Relaxed structures: FePd

Films of FePd with (10-10) faces were cut to different thicknesses. Each has the bulk's composition, and bare surfaces. The in-plane lattice was held at the bulk's, and all atoms relaxed.

The (10-10) surface of FePd (P63/mmc), 4.6 Å film, spin-polarized, relaxed in PBEsol (VASP):
8
Lattice="2.6733 0 0 0 8.5599 0 0 0 16.8586" pbc="T T F"
Fe 0 2.14 6.761
Pd 1.337 0.007 7.261
Pd 1.337 4.273 7.261
Fe 0 6.42 8.077
Fe 1.337 2.14 8.782
Pd 0 4.287 9.597
Pd 0 8.553 9.597
Fe 1.337 6.42 10.098

The (10-10) surface of FePd (P63/mmc), 9.3 Å film, spin-polarized, relaxed in PBEsol (VASP):
16
Lattice="2.6733 0 0 0 8.5599 0 0 0 21.4888" pbc="T T F"
Fe 0 2.14 6.814
Pd 1.337 4.293 7.247
Pd 1.337 8.547 7.247
Fe 0 6.42 8.115
Fe 1.337 2.14 8.861
Pd 0 4.305 9.58
Pd 0 8.535 9.58
Fe 1.337 6.42 10.356
Fe 0 2.14 11.133
Pd 1.337 0.025 11.909
Pd 1.337 4.255 11.909
Fe 0 6.42 12.628
Fe 1.337 2.14 13.373
Pd 0 0.013 14.242
Pd 0 4.267 14.242
Fe 1.337 6.42 14.675
